Relaxed structures: W2MoSi6

Films of W2MoSi6 with (100) faces were cut to different thicknesses. Each has the bulk's composition, and bare surfaces. Indices refer to the conventional cell of the ordered crystal (Fmmm). On the tetragonal axes of the simpler crystal in which Mo and W aren't told apart, (100) is of the type {110}. The in-plane lattice was held at the bulk's, and all atoms relaxed.

The (100) surface of W2MoSi6 (Fmmm), 4.6 Å film, relaxed in PBE (VASP):
18
Lattice="7.8678 0 0 -3.9339 6.8449 0 0 0 15.2828" pbc="T T F"
Si 1.39 2.223 6.281
Si 6.478 2.223 6.281
Si -2.544 4.622 6.281
Si 2.544 4.622 6.281
Mo 0 0 6.471
Si 2.699 0 6.57
Si 5.169 0 6.57
W 3.934 2.346 6.839
W 0 4.499 6.839
W 0 2.346 8.444
W 3.934 4.499 8.444
Si 1.235 0 8.713
Si 6.633 0 8.713
Mo 3.934 0 8.812
Si 2.544 2.223 9.001
Si 5.324 2.223 9.001
Si -1.39 4.622 9.001
Si 1.39 4.622 9.001

The (100) surface of W2MoSi6 (Fmmm), 6.8 Å film, relaxed in PBE (VASP):
27
Lattice="7.8678 0 0 -3.9339 6.8449 0 0 0 17.5656" pbc="T T F"
Si 2.662 0 6.481
Si 5.206 0 6.481
Si -1.284 2.289 6.471
Si 1.284 2.289 6.471
Si 2.65 4.556 6.471
Si 5.218 4.556 6.471
Mo 0 0 6.614
W 3.934 2.284 6.623
W 0 4.561 6.623
Si 1.297 0 8.783
Mo 3.934 0 8.783
Si 6.571 0 8.783
W 0 2.279 8.783
Si 2.632 2.277 8.783
Si 5.236 2.277 8.783
Si -1.302 4.568 8.783
Si 1.302 4.568 8.783
W 3.934 4.565 8.783
W 3.934 2.284 10.943
W 0 4.561 10.943
Mo 0 0 10.952
Si 2.662 0 11.085
Si 5.206 0 11.085
Si -1.284 2.289 11.094
Si 1.284 2.289 11.094
Si 2.65 4.556 11.094
Si 5.218 4.556 11.094

The (100) surface of W2MoSi6 (Fmmm), 9.1 Å film, relaxed in PBE (VASP):
36
Lattice="7.8678 0 0 -3.9339 6.8449 0 0 0 19.8484" pbc="T T F"
Si 2.678 0 6.476
Si 5.19 0 6.476
Si -1.267 2.288 6.463
Si 1.267 2.288 6.463
Si 2.666 4.557 6.463
Si 5.201 4.557 6.463
Mo 0 0 6.612
W 3.934 2.283 6.625
W 0 4.562 6.625
Si 1.306 0 8.763
Mo 3.934 0 8.812
Si 6.562 0 8.763
W 0 2.278 8.799
Si 2.628 2.277 8.771
Si 5.24 2.277 8.771
Si -1.306 4.568 8.771
Si 1.306 4.568 8.771
W 3.934 4.567 8.799
Mo 0 0 11.037
W 3.934 2.278 11.05
W 0 4.567 11.05
Si 2.628 0 11.086
Si 5.24 0 11.086
Si -1.306 2.277 11.077
Si 1.306 2.277 11.077
Si 2.628 4.568 11.077
Si 5.24 4.568 11.077
Mo 3.934 0 13.237
W 0 2.283 13.223
W 3.934 4.562 13.223
Si 1.256 0 13.372
Si 6.612 0 13.372
Si 2.666 2.288 13.386
Si 5.201 2.288 13.386
Si -1.267 4.557 13.386
Si 1.267 4.557 13.386
